Relaxed structures: BSeCl

A uniaxial stress strained BSeCl along [010]. Positive strain is tensile. Indices refer to the conventional cell of the ordered crystal (Amm2). The atoms and the rest of the lattice relaxed, so that the only stress is the imposed one.

BSeCl (Amm2), relaxed in LDA (VASP):
{"group": "Amm2", "cell": {"a": 3.177, "b": 6.957, "c": 6.101}, "sites": [["B", "2a", 0, 0, 0.0164], ["Cl", "2a", 0, 0, 0.7351], ["Se", "2b", 0.5, 0, 0.2024]]}

BSeCl (Amm2), relaxed in r2SCAN+rVV10 (VASP):
{"group": "Amm2", "cell": {"a": 3.21, "b": 7.173, "c": 6.26}, "sites": [["B", "2a", 0, 0, 0.0159], ["Cl", "2a", 0, 0, 0.7406], ["Se", "2b", 0.5, 0, 0.1973]]}

BSeCl (Amm2), -1% uniaxial strain along [010], relaxed in HSE06+D3 (VASP):
{"group": "Amm2", "cell": {"a": 3.203, "b": 7.49, "c": 6.516}, "sites": [["B", "2a", 0, 0, 0.0146], ["Cl", "2a", 0, 0, 0.751], ["Se", "2b", 0.5, 0, 0.1882]]}

BSeCl (Amm2), -1% uniaxial strain along [010], relaxed in rVV10 (our DFT code):
{"group": "Amm2", "cell": {"a": 3.238, "b": 7.073, "c": 6.24}, "sites": [["B", "2a", 0, 0, 0.0162], ["Cl", "2a", 0, 0, 0.7377], ["Se", "2b", 0.5, 0, 0.2]]}

BSeCl (Amm2), -1% uniaxial strain along [010], relaxed in r2SCAN+D3(BJ) (our DFT code):
{"group": "Amm2", "cell": {"a": 3.209, "b": 7.176, "c": 6.297}, "sites": [["B", "2a", 0, 0, 0.016], ["Cl", "2a", 0, 0, 0.7421], ["Se", "2b", 0.5, 0, 0.1958]]}

BSeCl (Amm2), -1% uniaxial strain along [010], relaxed in LDA (VASP):
{"group": "Amm2", "cell": {"a": 3.178, "b": 6.89, "c": 6.108}, "sites": [["B", "2a", 0, 0, 0.0163], ["Cl", "2a", 0, 0, 0.7354], ["Se", "2b", 0.5, 0, 0.2021]]}

BSeCl (Amm2), -1% uniaxial strain along [010], relaxed in r2SCAN+rVV10 (VASP):
{"group": "Amm2", "cell": {"a": 3.211, "b": 7.101, "c": 6.264}, "sites": [["B", "2a", 0, 0, 0.0159], ["Cl", "2a", 0, 0, 0.7408], ["Se", "2b", 0.5, 0, 0.1971]]}

BSeCl (Amm2), +1% uniaxial strain along [010], relaxed in HSE06+D3 (VASP):
{"group": "Amm2", "cell": {"a": 3.202, "b": 7.641, "c": 6.504}, "sites": [["B", "2a", 0, 0, 0.0147], ["Cl", "2a", 0, 0, 0.7505], ["Se", "2b", 0.5, 0, 0.1886]]}

BSeCl (Amm2), +1% uniaxial strain along [010], relaxed in rVV10 (our DFT code):
{"group": "Amm2", "cell": {"a": 3.238, "b": 7.216, "c": 6.228}, "sites": [["B", "2a", 0, 0, 0.0162], ["Cl", "2a", 0, 0, 0.7371], ["Se", "2b", 0.5, 0, 0.2005]]}

BSeCl (Amm2), +1% uniaxial strain along [010], relaxed in r2SCAN+D3(BJ) (our DFT code):
{"group": "Amm2", "cell": {"a": 3.208, "b": 7.32, "c": 6.291}, "sites": [["B", "2a", 0, 0, 0.016], ["Cl", "2a", 0, 0, 0.7418], ["Se", "2b", 0.5, 0, 0.196]]}

BSeCl (Amm2), +1% uniaxial strain along [010], relaxed in LDA (VASP):
{"group": "Amm2", "cell": {"a": 3.177, "b": 7.029, "c": 6.095}, "sites": [["B", "2a", 0, 0, 0.0164], ["Cl", "2a", 0, 0, 0.7348], ["Se", "2b", 0.5, 0, 0.2027]]}

BSeCl (Amm2), +1% uniaxial strain along [010], relaxed in r2SCAN+rVV10 (VASP):
{"group": "Amm2", "cell": {"a": 3.21, "b": 7.245, "c": 6.256}, "sites": [["B", "2a", 0, 0, 0.0159], ["Cl", "2a", 0, 0, 0.7404], ["Se", "2b", 0.5, 0, 0.1975]]}

BSeCl (Amm2), +2% uniaxial strain along [010], relaxed in HSE06+D3 (VASP):
{"group": "Amm2", "cell": {"a": 3.202, "b": 7.717, "c": 6.502}, "sites": [["B", "2a", 0, 0, 0.0146], ["Cl", "2a", 0, 0, 0.7504], ["Se", "2b", 0.5, 0, 0.1887]]}

BSeCl (Amm2), +2% uniaxial strain along [010], relaxed in rVV10 (our DFT code):
{"group": "Amm2", "cell": {"a": 3.237, "b": 7.287, "c": 6.226}, "sites": [["B", "2a", 0, 0, 0.0162], ["Cl", "2a", 0, 0, 0.737], ["Se", "2b", 0.5, 0, 0.2006]]}

BSeCl (Amm2), +2% uniaxial strain along [010], relaxed in r2SCAN+D3(BJ) (our DFT code):
{"group": "Amm2", "cell": {"a": 3.208, "b": 7.393, "c": 6.289}, "sites": [["B", "2a", 0, 0, 0.016], ["Cl", "2a", 0, 0, 0.7417], ["Se", "2b", 0.5, 0, 0.1961]]}

BSeCl (Amm2), +2% uniaxial strain along [010], relaxed in LDA (VASP):
{"group": "Amm2", "cell": {"a": 3.177, "b": 7.099, "c": 6.093}, "sites": [["B", "2a", 0, 0, 0.0164], ["Cl", "2a", 0, 0, 0.7347], ["Se", "2b", 0.5, 0, 0.2028]]}

BSeCl (Amm2), +2% uniaxial strain along [010], relaxed in r2SCAN+rVV10 (VASP):
{"group": "Amm2", "cell": {"a": 3.21, "b": 7.316, "c": 6.257}, "sites": [["B", "2a", 0, 0, 0.0158], ["Cl", "2a", 0, 0, 0.7404], ["Se", "2b", 0.5, 0, 0.1975]]}

BSeCl (Amm2), +2% uniaxial strain along [010], other dimensions held, relaxed in HSE06+D3 (VASP):
{"group": "Amm2", "cell": {"a": 3.203, "b": 7.717, "c": 6.515}, "sites": [["B", "2a", 0, 0, 0.0146], ["Cl", "2a", 0, 0, 0.7509], ["Se", "2b", 0.5, 0, 0.1883]]}

BSeCl (Amm2), +2% uniaxial strain along [010], other dimensions held, relaxed in rVV10 (our DFT code):
{"group": "Amm2", "cell": {"a": 3.238, "b": 7.287, "c": 6.231}, "sites": [["B", "2a", 0, 0, 0.0161], ["Cl", "2a", 0, 0, 0.7372], ["Se", "2b", 0.5, 0, 0.2004]]}

BSeCl (Amm2), +2% uniaxial strain along [010], other dimensions held, relaxed in r2SCAN+D3(BJ) (our DFT code):
{"group": "Amm2", "cell": {"a": 3.208, "b": 7.393, "c": 6.292}, "sites": [["B", "2a", 0, 0, 0.0159], ["Cl", "2a", 0, 0, 0.7418], ["Se", "2b", 0.5, 0, 0.196]]}

BSeCl (Amm2), +2% uniaxial strain along [010], other dimensions held, relaxed in LDA (VASP):
{"group": "Amm2", "cell": {"a": 3.177, "b": 7.099, "c": 6.101}, "sites": [["B", "2a", 0, 0, 0.0163], ["Cl", "2a", 0, 0, 0.735], ["Se", "2b", 0.5, 0, 0.2025]]}

BSeCl (Amm2), +2% uniaxial strain along [010], other dimensions held, relaxed in r2SCAN+rVV10 (VASP):
{"group": "Amm2", "cell": {"a": 3.21, "b": 7.316, "c": 6.258}, "sites": [["B", "2a", 0, 0, 0.0158], ["Cl", "2a", 0, 0, 0.7405], ["Se", "2b", 0.5, 0, 0.1975]]}
